Relaxed structures: MnCu2Al

The amount of Si in MnCu2Al was varied, by putting it in place of one Al atom in cells of 32 and 16 atoms. In each cell the atoms and the lattice relaxed.

MnCu2Al (Fm-3m), spin-polarized, relaxed in r2SCAN (our DFT code):
{"group": "Fm-3m", "cell": {"a": 5.906}, "sites": [["Al", "4b", 0, 0, 0.5], ["Cu", "8c", 0.25, 0.25, 0.25], ["Mn", "4a", 0, 0, 0]]}

MnCu2Al (Fm-3m), spin-polarized, relaxed in LDA (Quantum ESPRESSO):
{"group": "Fm-3m", "cell": {"a": 5.759}, "sites": [["Al", "4b", 0, 0, 0.5], ["Cu", "8c", 0.25, 0.25, 0.25], ["Mn", "4a", 0, 0, 0]]}

MnCu2Al (Fm-3m), spin-polarized, relaxed in BEEF-vdW (VASP):
{"group": "Fm-3m", "cell": {"a": 5.967}, "sites": [["Al", "4b", 0, 0, 0.5], ["Cu", "8c", 0.25, 0.25, 0.25], ["Mn", "4a", 0, 0, 0]]}

MnCu2Al (Fm-3m), spin-polarized, relaxed in r2SCAN+rVV10 (our DFT code):
{"group": "Fm-3m", "cell": {"a": 5.886}, "sites": [["Al", "4b", 0, 0, 0.5], ["Cu", "8c", 0.25, 0.25, 0.25], ["Mn", "4a", 0, 0, 0]]}

MnCu2Al (Fm-3m), spin-polarized, relaxed in HSE06 (our DFT code):
{"group": "Fm-3m", "cell": {"a": 6.011}, "sites": [["Al", "4b", 0, 0, 0.5], ["Cu", "8c", 0.25, 0.25, 0.25], ["Mn", "4a", 0, 0, 0]]}

MnCu2Al (Fm-3m), spin-polarized, relaxed in HSE12s (our DFT code):
{"group": "Fm-3m", "cell": {"a": 6.073}, "sites": [["Al", "4b", 0, 0, 0.5], ["Cu", "8c", 0.25, 0.25, 0.25], ["Mn", "4a", 0, 0, 0]]}

MnCu2Al (Fm-3m), spin-polarized, relaxed in vdW-DF-cx (SIESTA):
{"group": "Fm-3m", "cell": {"a": 5.873}, "sites": [["Al", "4b", 0, 0, 0.5], ["Cu", "8c", 0.25, 0.25, 0.25], ["Mn", "4a", 0, 0, 0]]}

Si substituting for Al in MnCu2Al (Fm-3m), 12.5% Si, spin-polarized, relaxed in r2SCAN (our DFT code):
{"group": "Fm-3m", "cell": {"a": 11.793}, "sites": [["Al", "4a", 0, 0, 0], ["Al", "24d", 0, 0.25, 0.25], ["Cu", "32f", 0.1226, 0.1226, 0.3774], ["Cu", "32f", 0.1251, 0.1251, 0.1251], ["Mn", "8c", 0.25, 0.25, 0.25], ["Mn", "24e", 0, 0, 0.2483], ["Si", "4b", 0, 0, 0.5]]}

Si substituting for Al in MnCu2Al (Fm-3m), 12.5% Si, spin-polarized, relaxed in PBEsol (our DFT code):
{"group": "Fm-3m", "cell": {"a": 11.669}, "sites": [["Al", "4a", 0, 0, 0], ["Al", "24d", 0, 0.25, 0.25], ["Cu", "32f", 0.1224, 0.1224, 0.3776], ["Cu", "32f", 0.1253, 0.1253, 0.1253], ["Mn", "8c", 0.25, 0.25, 0.25], ["Mn", "24e", 0, 0, 0.2479], ["Si", "4b", 0, 0, 0.5]]}

Si substituting for Al in MnCu2Al (Fm-3m), 12.5% Si, spin-polarized, relaxed in BEEF-vdW (VASP):
{"group": "Fm-3m", "cell": {"a": 11.912}, "sites": [["Al", "4a", 0, 0, 0], ["Al", "24d", 0, 0.25, 0.25], ["Cu", "32f", 0.1228, 0.1228, 0.3772], ["Cu", "32f", 0.1252, 0.1252, 0.1252], ["Mn", "8c", 0.25, 0.25, 0.25], ["Mn", "24e", 0, 0, 0.248], ["Si", "4b", 0, 0, 0.5]]}

Si substituting for Al in MnCu2Al (Fm-3m), 12.5% Si, spin-polarized, relaxed in r2SCAN+rVV10 (our DFT code):
{"group": "Fm-3m", "cell": {"a": 11.753}, "sites": [["Al", "4a", 0, 0, 0], ["Al", "24d", 0, 0.25, 0.25], ["Cu", "32f", 0.1226, 0.1226, 0.3774], ["Cu", "32f", 0.1251, 0.1251, 0.1251], ["Mn", "8c", 0.25, 0.25, 0.25], ["Mn", "24e", 0, 0, 0.2483], ["Si", "4b", 0, 0, 0.5]]}

Si substituting for Al in MnCu2Al (Fm-3m), 25% Si, spin-polarized, relaxed in r2SCAN (our DFT code):
{"group": "Pm-3m", "cell": {"a": 5.884}, "sites": [["Al", "3d", 0, 0, 0.5], ["Cu", "8g", 0.2546, 0.2546, 0.2546], ["Mn", "1a", 0, 0, 0], ["Mn", "3c", 0, 0.5, 0.5], ["Si", "1b", 0.5, 0.5, 0.5]]}

Si substituting for Al in MnCu2Al (Fm-3m), 25% Si, spin-polarized, relaxed in PBEsol (our DFT code):
{"group": "Pm-3m", "cell": {"a": 5.825}, "sites": [["Al", "3d", 0, 0, 0.5], ["Cu", "8g", 0.2544, 0.2544, 0.2544], ["Mn", "1a", 0, 0, 0], ["Mn", "3c", 0, 0.5, 0.5], ["Si", "1b", 0.5, 0.5, 0.5]]}

Si substituting for Al in MnCu2Al (Fm-3m), 25% Si, spin-polarized, relaxed in LDA (Quantum ESPRESSO):
{"group": "Pm-3m", "cell": {"a": 5.742}, "sites": [["Al", "3d", 0, 0, 0.5], ["Cu", "8g", 0.2541, 0.2541, 0.2541], ["Mn", "1a", 0, 0, 0], ["Mn", "3c", 0, 0.5, 0.5], ["Si", "1b", 0.5, 0.5, 0.5]]}

Si substituting for Al in MnCu2Al (Fm-3m), 25% Si, spin-polarized, relaxed in BEEF-vdW (VASP):
{"group": "Pm-3m", "cell": {"a": 5.949}, "sites": [["Al", "3d", 0, 0, 0.5], ["Cu", "8g", 0.2538, 0.2538, 0.2538], ["Mn", "1a", 0, 0, 0], ["Mn", "3c", 0, 0.5, 0.5], ["Si", "1b", 0.5, 0.5, 0.5]]}

Si substituting for Al in MnCu2Al (Fm-3m), 25% Si, spin-polarized, relaxed in r2SCAN+rVV10 (our DFT code):
{"group": "Pm-3m", "cell": {"a": 5.865}, "sites": [["Al", "3d", 0, 0, 0.5], ["Cu", "8g", 0.2546, 0.2546, 0.2546], ["Mn", "1a", 0, 0, 0], ["Mn", "3c", 0, 0.5, 0.5], ["Si", "1b", 0.5, 0.5, 0.5]]}

Si substituting for Al in MnCu2Al (Fm-3m), 25% Si, spin-polarized, relaxed in HSE06 (our DFT code):
{"group": "Pm-3m", "cell": {"a": 5.996}, "sites": [["Al", "3d", 0, 0, 0.5], ["Cu", "8g", 0.2544, 0.2544, 0.2544], ["Mn", "1a", 0, 0, 0], ["Mn", "3c", 0, 0.5, 0.5], ["Si", "1b", 0.5, 0.5, 0.5]]}

Si substituting for Al in MnCu2Al (Fm-3m), 25% Si, spin-polarized, relaxed in HSE12s (our DFT code):
{"group": "Pm-3m", "cell": {"a": 6.047}, "sites": [["Al", "3d", 0, 0, 0.5], ["Cu", "8g", 0.2538, 0.2538, 0.2538], ["Mn", "1a", 0, 0, 0], ["Mn", "3c", 0, 0.5, 0.5], ["Si", "1b", 0.5, 0.5, 0.5]]}

Si substituting for Al in MnCu2Al (Fm-3m), 25% Si, spin-polarized, relaxed in vdW-DF-cx (SIESTA):
{"group": "Pm-3m", "cell": {"a": 5.858}, "sites": [["Al", "3d", 0, 0, 0.5], ["Cu", "8g", 0.2537, 0.2537, 0.2537], ["Mn", "1a", 0, 0, 0], ["Mn", "3c", 0, 0.5, 0.5], ["Si", "1b", 0.5, 0.5, 0.5]]}
